Monoclinic Sr2ZnAl3 from first principles

The starting structure is a calculated one from the Alexandria database (agm005638310).

How was it computed?
Structure relaxed by PBEsol in our DFT code. Relaxed separately: the machine-learned potential PET-OMat-S.

Computing times, on virtual CPUs of a shared AMD EPYC server
Method | k-points | One run
PBEsol (our DFT code) | 10×10×7 | 83 s on 1 CPU
r2SCAN (our DFT code) | 10×10×7 | 79 s on 1 CPU
mBEEF (VASP) | 10×10×7 | not given
HSE06 (our DFT code) | 8×8×6 | 92 s on 4 CPUs
HSE03 (our DFT code) | 8×8×6 | 2.6 min on 4 CPUs
PET-OMat-S | n/a | under 1 s on 1 CPU
One run is the wall time to compute the 6-atom cell from scratch, at fixed geometry with those k-points, plus any analysis of its bands, orbitals and charges, which differs between methods.

The plasma energy is the unscreened one, from the bands' slopes on the Fermi surface, which was sampled on a fine grid of its own, and not on the k-mesh. It is not the plasmon's energy, which is shifted by transitions between bands. Among metals that have been measured, Drude fits to optical data mostly come within 10% of such values for simple and noble metals. They are up to about 40% lower for transition metals and their compounds, and lower still for strongly correlated ones. The mean over directions is a root mean square. The resistivity is only the part that phonons cause in a perfect, ordered crystal, by the Boltzmann equation with harmonic phonons and no thermal expansion. In tests, half of 74 compounds measured 1.1 to 2 times r2SCAN's value, or 1.2 to 2.1 times PBEsol's, in part from their defects. A quarter measured more, carbides often several times as much, and a few about a third less than was computed. The mean over directions is the inverse of the mean conductivity, and is near a polycrystal's value.

What does the calculation predict?
Formation energy (eV/atom): PBEsol gives −0.260, PET-OMat-S gives −0.267
Volume per atom (Å³): PBEsol gives 23.85, PET-OMat-S gives 24.84
Resistivity from phonons at 300 K (mean over directions), in μΩ cm: PBEsol gives 35.7
Drude plasma energy (mean over directions), in eV: PBEsol gives 3.27

It has no band gap in PBEsol. It has none in HSE06 or HSE03 either.

What is known of its stability?
At 0 K, PBEsol finds no imaginary vibration in a supercell of 108 atoms.

Where are the atoms?
The crystal is monoclinic (Cm). Its primitive cell in extended XYZ format, in Å:
6
Lattice="5.4969 -2.3417 -0.0172 5.4969 2.3417 -0.0172 -5.4329 0 5.5745" pbc="T T T"
Al 2.412 0 4.364
Al -2.107 0 5.428
Al -0.164 0 3.339
Zn 4.402 0 2.366
Sr -5.425 0 5.574
Sr 7.698 0 2.145